Relaxed structures: Pb4SnS2Te3

Films of Pb4SnS2Te3 with (11-20) faces were cut to different thicknesses. Each has the bulk's composition, and bare surfaces. Indices refer to the conventional cell of the ordered crystal (R-3m). The in-plane lattice was held at the bulk's, and all atoms relaxed.

Pb4SnS2Te3 (R-3m), relaxed in PBEsol (Quantum ESPRESSO):
{"group": "R-3m", "cell": {"a": 4.376, "c": 53.466}, "sites": [["Pb", "6c", 0, 0, 0.203], ["Pb", "6c", 0, 0, 0.3907], ["S", "6c", 0, 0, 0.3053], ["Sn", "3a", 0, 0, 0], ["Te", "3b", 0, 0, 0.5], ["Te", "6c", 0, 0, 0.094]]}

The (11-20) surface of Pb4SnS2Te3 (R-3m), 4.4 Å film, relaxed in r2SCAN (VASP):
20
Lattice="18.2689 -0.0009 0 -1.0793 7.6164 0 0 0 15.1901" pbc="T T F"
Te 9.134 0 6.344
Te 12.642 3.049 6.437
Te 4.547 4.566 6.437
Pb 14.865 0.632 6.617
Sn -0.54 3.808 6.567
Pb 2.325 6.984 6.617
Pb 6.866 2.306 6.832
Pb 10.323 5.309 6.832
S 1.372 1.527 6.992
S 15.817 6.089 6.992
S 16.357 2.281 8.198
S 0.833 5.335 8.198
Pb 10.863 1.501 8.358
Pb 6.327 6.114 8.358
Sn 0 0 8.623
Pb 2.865 3.175 8.573
Pb 14.325 4.44 8.573
Te 5.087 0.758 8.753
Te 8.595 3.808 8.846
Te 12.103 6.857 8.753

The (11-20) surface of Pb4SnS2Te3 (R-3m), 4.4 Å film, relaxed in PBEsol (Quantum ESPRESSO):
20
Lattice="17.9951 -0.0013 0 -1.0633 7.5033 0 0 0 15.1901" pbc="T T F"
Te 8.998 -0.001 6.281
Te 12.435 2.992 6.377
Te 4.497 4.51 6.377
Sn -0.532 3.752 6.592
Pb 14.609 0.598 6.661
Pb 2.323 6.904 6.661
Pb 6.775 2.276 6.885
Pb 10.157 5.226 6.885
S 1.362 1.534 6.962
S 15.569 5.968 6.962
S 16.101 2.216 8.228
S 0.831 5.286 8.228
Pb 10.689 1.474 8.305
Pb 6.243 6.028 8.305
Pb 2.854 3.152 8.529
Pb 14.078 4.35 8.529
Sn 0 0 8.598
Te 5.028 0.758 8.813
Te 11.903 6.744 8.813
Te 8.466 3.751 8.909

The (11-20) surface of Pb4SnS2Te3 (R-3m), 6.6 Å film, relaxed in r2SCAN (VASP):
30
Lattice="18.2689 -0.0009 0 -1.0793 7.6164 0 0 0 17.3802" pbc="T T F"
Te 12.632 3.25 6.348
Te 4.558 4.366 6.348
Te 9.134 0 6.533
Pb 14.85 1.38 6.471
Pb 2.339 6.236 6.471
Sn -0.54 3.808 6.729
S 1.052 1.421 6.903
Pb 6.856 1.966 6.86
Pb 10.334 5.649 6.86
S 16.138 6.194 6.903
Sn 0 0 8.69
Te 4.803 0.325 8.69
Pb 10.976 1.704 8.69
S 16.353 2.51 8.69
Pb 2.785 2.769 8.69
Te 8.595 3.808 8.69
Pb 14.405 4.846 8.69
S 0.837 5.105 8.69
Pb 6.214 5.911 8.69
Te 12.387 7.29 8.69
S 1.052 1.421 10.477
Pb 6.856 1.966 10.52
Pb 10.334 5.649 10.52
S 16.138 6.194 10.477
Sn -0.54 3.808 10.651
Te 9.134 0 10.847
Pb 14.85 1.38 10.909
Pb 2.339 6.236 10.909
Te 12.632 3.25 11.033
Te 4.558 4.366 11.033

The (11-20) surface of Pb4SnS2Te3 (R-3m), 6.6 Å film, relaxed in PBEsol (Quantum ESPRESSO):
30
Lattice="17.9951 -0.0013 0 -1.0633 7.5033 0 0 0 17.3802" pbc="T T F"
Te 12.462 3.17 6.392
Te 4.47 4.332 6.392
Pb 14.704 1.274 6.504
Pb 2.228 6.228 6.504
Te 8.998 -0.001 6.562
Sn -0.532 3.752 6.725
S 1.082 1.401 6.89
Pb 6.72 1.986 6.865
Pb 10.212 5.516 6.865
S 15.85 6.101 6.89
Sn 0 0 8.69
Te 4.722 0.372 8.69
Pb 10.797 1.635 8.69
S 16.144 2.39 8.69
Pb 2.767 2.808 8.69
Te 8.466 3.751 8.69
Pb 14.164 4.694 8.69
S 0.788 5.112 8.69
Pb 6.135 5.867 8.69
Te 12.21 7.13 8.69
S 1.082 1.401 10.49
Pb 6.72 1.986 10.516
Pb 10.212 5.516 10.516
S 15.85 6.101 10.49
Sn -0.532 3.752 10.656
Te 8.998 -0.001 10.819
Pb 14.704 1.274 10.876
Pb 2.228 6.228 10.876
Te 12.462 3.17 10.988
Te 4.47 4.332 10.988

The (11-20) surface of Pb4SnS2Te3 (R-3m), 8.8 Å film, relaxed in r2SCAN (VASP):
40
Lattice="18.2689 -0.0009 0 -1.0793 7.6164 0 0 0 19.5704" pbc="T T F"
Te 9.134 0 6.143
Te 12.672 3.067 6.246
Te 4.518 4.548 6.246
Pb 14.916 0.649 6.473
Pb 6.893 2.333 6.538
Pb 10.297 5.283 6.538
Pb 2.274 6.966 6.473
Sn -0.54 3.808 6.58
S 1.333 1.488 6.82
S 15.856 6.128 6.82
Pb 10.867 1.511 8.199
S 16.302 2.249 8.191
S 0.887 5.366 8.191
Pb 6.323 6.104 8.199
Pb 2.887 3.15 8.426
Pb 14.302 4.466 8.426
Sn 0 0 8.5
Te 5.162 0.808 8.516
Te 12.028 6.808 8.516
Te 8.595 3.808 8.608
Te 9.134 0 10.962
Pb 14.842 0.658 11.144
Te 12.567 3 11.054
Sn -0.54 3.808 11.07
Te 4.622 4.616 11.054
Pb 2.348 6.958 11.144
S 1.427 1.558 11.38
Pb 6.863 2.296 11.372
Pb 10.327 5.319 11.372
S 15.763 6.057 11.38
S 16.396 2.32 12.751
S 0.793 5.296 12.751
Sn 0 0 12.99
Pb 10.836 1.475 13.032
Pb 6.353 6.141 13.032
Pb 2.814 3.158 13.097
Pb 14.376 4.458 13.097
Te 5.057 0.74 13.324
Te 12.132 6.875 13.324
Te 8.595 3.808 13.427

The (11-20) surface of Pb4SnS2Te3 (R-3m), 8.8 Å film, relaxed in PBEsol (Quantum ESPRESSO):
40
Lattice="17.9951 -0.0013 0 -1.0633 7.5033 0 0 0 19.5704" pbc="T T F"
Te 8.998 -0.001 6.161
Te 12.489 3.023 6.279
Te 4.443 4.479 6.279
Pb 14.687 0.658 6.643
Pb 6.806 2.31 6.638
Pb 10.126 5.192 6.638
Pb 2.245 6.844 6.643
Sn -0.532 3.752 6.78
S 1.302 1.476 6.868
S 15.63 6.026 6.868
Pb 10.697 1.498 8.224
Pb 6.235 6.004 8.224
S 16.045 2.205 8.424
S 0.887 5.297 8.424
Pb 2.856 3.072 8.478
Pb 14.076 4.43 8.478
Sn 0 0 8.6
Te 5.122 0.808 8.635
Te 11.81 6.694 8.635
Te 8.466 3.751 8.737
Te 8.998 -0.001 10.834
Te 12.341 2.942 10.935
Te 4.59 4.56 10.935
Sn -0.532 3.752 10.97
Pb 14.607 0.679 11.092
S 1.418 1.546 11.146
S 15.514 5.956 11.146
Pb 2.325 6.823 11.092
Pb 6.767 2.252 11.347
Pb 10.165 5.25 11.347
S 16.162 2.275 12.703
S 0.77 5.227 12.703
Sn 0 0 12.791
Pb 10.657 1.44 12.932
Pb 2.777 3.092 12.928
Pb 14.155 4.41 12.928
Pb 6.275 6.062 12.932
Te 4.975 0.727 13.291
Te 11.957 6.775 13.291
Te 8.466 3.751 13.41
